Trigonal Sr2MnO3 from first principles

This crystal was derived from Ca2MnO3 (P-3m1) by replacing Ca by Sr.

Method
The geometry is from PBEsol (VASP, 520 eV cutoff) under symmetry constraints. Single-point runs followed with the hybrid HSE06 (VASP). Values from the machine-learned potential PET-OMat-S follow a separate relaxation.

Computing times, on virtual CPUs of a shared Intel Xeon server
Method | k-points | One run
PBEsol (VASP) | 14×14×5 | not given
r2SCAN (GPAW) | 14×14×5 | 6 min on 8 CPUs
TM (VASP) | 14×14×5 | not given
HSE06 (VASP) | 8×8×3 | not given
RPA@r2SCAN (VASP) | n/a | not given
PET-OMat-S | n/a | under 1 s on 1 CPU
PBEsol+DMFT (w2dynamics) | 16×16×6 | not given
One run is the wall time to compute the 6-atom cell from scratch, at fixed geometry with those k-points, plus any analysis of its bands, orbitals and charges, which differs between methods. The RPA's time for a cell covers about twenty starts of its program, on the primitive cell and several k-meshes, which count as one run. DMFT's k-points and times are for primitive cells, which can have fewer atoms, and one run covers its bands and all the iterations of its loop.

The formation energy's elemental references include antiferromagnetic fcc Mn. Bulk Sr2MnO3 was computed with parallel spins. At its relaxed geometry under PBEsol, the lower of two antiparallel starts ends about 20 meV per magnetic atom lower, so the moment, gap and stability given are not the ground state's.

Structure
The crystal is trigonal (P-3m1). Its primitive cell in extended XYZ format, in Å:
6
Lattice="3.4755 0 0 -1.7377 3.0098 0 0 0 8.342" pbc="T T T"
O 0 0 4.171
O 0 2.007 7.192
O 1.738 1.003 1.15
Sr 0 2.007 2.646
Sr 1.738 1.003 5.696
Mn 0 0 0

Stability
At 0 K, PBEsol finds it unstable against strain. The RPA's numerical error is about 5 meV per atom in a crystal with a clear gap and 15 in one without (40 in a magnetic metal), or at times three times that, so it doesn't resolve smaller differences. Its formation energies count from magnetic elements whose own energies can be 0.1 to 0.2 eV per atom off. In RPA@r2SCAN (VASP), at the PBEsol geometry and so with some strain energy, this crystal's formation energy from the elements is −2.609 eV/atom.

Properties
Band gap (eV): PBEsol gives 0.74, HSE06 gives 3.26
Formation energy (eV/atom): PBEsol gives −2.214
Spin moment per atom (μB): PBEsol gives 0.83, HSE06 gives 0.83
Volume per atom (Å³): PBEsol gives 14.54, PET-OMat-S gives 15.33

In PBEsol the valence edge is mainly Mn d and O p; the conduction edge is mainly Mn d and Sr d. Dynamical mean-field theory (PBEsol+DMFT in w2dynamics; U = 6.8 eV and J = 0.76 eV on Mn d; a static U of 8 eV on O p) describes the paramagnet at 600 K. Such results depend on U and J, and a gap is typically 0.6 eV off. The paramagnet is an insulator, whose states are 63% Mn d just below the gap and 5% just above. It has a gap of about 4.2 eV and unscreened d moments of up to 4.9 μB.